Crystal record: Pd3Au5 (I4/mmm)

Pd3Au5 was modelled from Ni (Fm-3m) by replacing 37.5% of the Ni by Pd in an ordered pattern, then replacing Ni by Au.

Quantum ESPRESSO relaxed the cell in PBE, with GBRV 1.5 ultrasoft PBE pseudopotentials, cutoffs of 50 Ry for the orbitals and 400 Ry for the density, and Gaussian smearing of 0.1 eV. A copy was also relaxed with the machine-learned potential PET-OMat-S.

Computing times, on virtual CPUs of a shared server
Method | k-points | One run
PBE (Quantum ESPRESSO) | 9×9×9 | 3.7 min on 8 CPUs
PET-OMat-S | n/a | under 1 s on 1 CPU
One run is the wall time to compute the 8-atom cell from scratch, at fixed geometry with those k-points, plus any analysis of its bands, orbitals and charges, which differs between methods.

The density of states is a broadened average over interpolated bands, and can be 20% or more from the value at the Fermi level itself.

data_Pd3Au5
_symmetry_space_group_name_H-M 'I4/mmm'
_symmetry_Int_Tables_number 139
_cell_length_a 5.817
_cell_length_b 5.817
_cell_length_c 7.979
_cell_angle_alpha 90
_cell_angle_beta 90
_cell_angle_gamma 90
loop_
_atom_site_label
_atom_site_fract_x
_atom_site_fract_y
_atom_site_fract_z
Pd1 0 0.5 0
Au1 0.25 0.25 0.25
Pd2 0 0 0.5
Au2 0 0 0

Property | PBE | PET-OMat-S
Formation energy (eV/atom) | −0.080 | −0.101
Volume per atom (Å³) | 16.87 | 16.87
Bulk modulus (GPa) | n/a | 148
Density of states at E_F (states/eV per atom) | 0.44 | n/a

It has no band gap in PBE, and the states at the Fermi level are mainly Pd d and Au d.

At 0 K, PET-OMat-S finds no imaginary vibration in a supercell of 64 atoms.